Monoclinic Sc2TaNbRu4Si4 from first principles

This crystal was modelled from ScTaRu2Si2 (Pmn21; itself made from ZrIrSi by substitution) by replacing 50% of the Ta by Nb in an ordered pattern.

Method
VASP relaxed the cell in r2SCAN, with PBE PAW potentials (Si, Sc_sv, Nb_sv, Ru_pv, Ta_pv), a 450 eV cutoff, Gaussian smearing of 0.1 eV. That geometry also served for RPBE (GPAW). A copy was also relaxed with PBE (VASP) and the machine-learned potential PET-OMat-S.

Computing times, on virtual CPUs of a shared server
Method | k-points | One run
r2SCAN (VASP) | 8×5×4 | not given
r2SCAN (GPAW) | 8×5×4 | 4.9 min on 8 CPUs
PBE (VASP) | 8×5×4 | not given
RPBE (GPAW) | 8×5×4 | 4.2 min on 4 CPUs
r2SCAN+rVV10 (VASP) | 8×5×4 | not given
PET-OMat-S | n/a | under 1 s on 1 CPU
One run is the wall time to compute the 12-atom cell from scratch, at fixed geometry with those k-points, plus any analysis of its bands, orbitals and charges, which differs between methods.

The density of states is a broadened average over interpolated bands, and can be 20% or more from the value at the Fermi level itself.

Properties
Formation energy (eV/atom): r2SCAN gives −0.820, PBE gives −0.763, PET-OMat-S gives −0.762
Volume per atom (Å³): r2SCAN gives 15.25, PBE gives 15.40, PET-OMat-S gives 15.47
Bulk modulus (GPa): PET-OMat-S gives 190
Density of states within 0.4 eV of E_F (states/eV per atom): r2SCAN gives 0.46, PBE gives 0.57, RPBE gives 0.55

It has no band gap in r2SCAN.

Stability
At 0 K, PET-OMat-S finds no imaginary vibration in a supercell of 48 atoms.

Structure
Monoclinic, Pm (No. 6), with a = 6.312 Å, b = 4.010 Å, c = 7.230 Å, β = 90.0°
Si 1b (0.462, 1/2, 0.119), 1b (0.973, 1/2, 0.380), 1a (0.026, 0, 0.880), 1a (0.540, 0, 0.618)
Sc 1b (0.244, 1/2, 0.689), 1a (0.756, 0, 0.189)
Ru 1b (0.593, 1/2, 0.440), 1b (0.087, 1/2, 0.058), 1a (0.915, 0, 0.555), 1a (0.405, 0, 0.941)
Nb 1b (0.739, 1/2, 0.817)
Ta 1a (0.259, 0, 0.315)